Relaxed structures: AgAuAl2O4

In AgAuAl2O4, one Al atom in 8 was replaced by Ge or Cd. All runs used one cell of 32 atoms, in which the atoms and the lattice relaxed.

Ge substituting for Al in AgAuAl2O4 (P-6m2), 1 in 8, relaxed in r2SCAN (VASP):
{"group": "P3m1", "cell": {"a": 5.774, "c": 12.527}, "sites": [["Ag", "1c", "2/3", "1/3", 0.999], ["Ag", "3d", 0.1671, 0.3343, 0.996], ["Al", "1a", 0, 0, 0.7483], ["Al", "3d", 0, 0.5, 0.7483], ["Al", "3d", 0.5002, 0.0003, 0.2522], ["Au", "1b", "1/3", "2/3", 0.5005], ["Au", "3d", 0.3334, 0.1667, 0.5032], ["Ge", "1a", 0, 0, 0.2518], ["O", "1b", "1/3", "2/3", 0.3272], ["O", "1b", "1/3", "2/3", 0.6705], ["O", "1c", "2/3", "1/3", 0.1791], ["O", "1c", "2/3", "1/3", 0.8236], ["O", "3d", 0.1655, 0.331, 0.1761], ["O", "3d", 0.1667, 0.3334, 0.8226], ["O", "3d", 0.3318, 0.1659, 0.3302], ["O", "3d", 0.3336, 0.1668, 0.6715]]}

Ge substituting for Al in AgAuAl2O4 (P-6m2), 1 in 8, relaxed in PBEsol (VASP):
{"group": "P3m1", "cell": {"a": 5.778, "c": 12.434}, "sites": [["Ag", "1c", "2/3", "1/3", 0.9992], ["Ag", "3d", 0.1673, 0.3347, 0.9964], ["Al", "1a", 0, 0, 0.749], ["Al", "3d", 0, 0.5, 0.7491], ["Al", "3d", 0.5001, 0.0003, 0.2513], ["Au", "1b", "1/3", "2/3", 0.5005], ["Au", "3d", 0.3337, 0.1668, 0.503], ["Ge", "1a", 0, 0, 0.2511], ["O", "1b", "1/3", "2/3", 0.3272], ["O", "1b", "1/3", "2/3", 0.6707], ["O", "1c", "2/3", "1/3", 0.1767], ["O", "1c", "2/3", "1/3", 0.8257], ["O", "3d", 0.1659, 0.3317, 0.1737], ["O", "3d", 0.1666, 0.3333, 0.8246], ["O", "3d", 0.3329, 0.1664, 0.3302], ["O", "3d", 0.3336, 0.1668, 0.6717]]}

Ge substituting for Al in AgAuAl2O4 (P-6m2), 1 in 8, relaxed in HSE06 (VASP):
{"group": "P3m1", "cell": {"a": 5.792, "c": 12.481}, "sites": [["Ag", "1c", "2/3", "1/3", 0.9988], ["Ag", "3d", 0.1675, 0.335, 0.9956], ["Al", "1a", 0, 0, 0.7469], ["Al", "3d", 0.0001, 0.5, 0.7471], ["Al", "3d", 0.5002, 0.0004, 0.2535], ["Au", "1b", "1/3", "2/3", 0.5003], ["Au", "3d", 0.3333, 0.1666, 0.5029], ["Ge", "1a", 0, 0, 0.2534], ["O", "1b", "1/3", "2/3", 0.329], ["O", "1b", "1/3", "2/3", 0.6685], ["O", "1c", "2/3", "1/3", 0.1808], ["O", "1c", "2/3", "1/3", 0.8225], ["O", "3d", 0.1645, 0.3289, 0.1782], ["O", "3d", 0.1666, 0.3331, 0.821], ["O", "3d", 0.3308, 0.1654, 0.3321], ["O", "3d", 0.334, 0.167, 0.6696]]}

Cd substituting for Al in AgAuAl2O4 (P-6m2), 1 in 8, spin-polarized, relaxed in r2SCAN (VASP):
{"group": "P3m1", "cell": {"a": 5.909, "c": 12.188}, "sites": [["Ag", "1c", "2/3", "1/3", 0.9996], ["Ag", "3d", 0.1688, 0.3376, 0.9991], ["Al", "1a", 0, 0, 0.7496], ["Al", "3d", 0.0001, 0.5, 0.7498], ["Al", "3d", 0.0005, 0.5002, 0.2505], ["Au", "1b", "1/3", "2/3", 0.5014], ["Au", "3d", 0.3397, 0.1699, 0.5009], ["Cd", "1a", 0, 0, 0.2455], ["O", "1b", "1/3", "2/3", 0.3341], ["O", "1b", "1/3", "2/3", 0.6721], ["O", "1c", "2/3", "1/3", 0.1715], ["O", "1c", "2/3", "1/3", 0.8245], ["O", "3d", 0.1664, 0.3327, 0.8247], ["O", "3d", 0.188, 0.376, 0.1687], ["O", "3d", 0.3321, 0.1661, 0.6717], ["O", "3d", 0.3699, 0.185, 0.3349]]}

Cd substituting for Al in AgAuAl2O4 (P-6m2), 1 in 8, spin-polarized, relaxed in PBEsol (VASP):
{"group": "P3m1", "cell": {"a": 5.903, "c": 12.135}, "sites": [["Ag", "1c", "2/3", "1/3", 0.9997], ["Ag", "3d", 0.169, 0.338, 0.9987], ["Al", "1a", 0, 0, 0.75], ["Al", "3d", 0, 0.5, 0.7502], ["Al", "3d", 0.0003, 0.5002, 0.2505], ["Au", "1b", "1/3", "2/3", 0.5015], ["Au", "3d", 0.3399, 0.17, 0.5013], ["Cd", "1a", 0, 0, 0.2446], ["O", "1b", "1/3", "2/3", 0.3341], ["O", "1b", "1/3", "2/3", 0.6717], ["O", "1c", "2/3", "1/3", 0.1709], ["O", "1c", "2/3", "1/3", 0.8257], ["O", "3d", 0.1663, 0.3327, 0.8257], ["O", "3d", 0.1878, 0.3756, 0.1675], ["O", "3d", 0.3322, 0.1661, 0.6715], ["O", "3d", 0.3687, 0.1844, 0.3354]]}
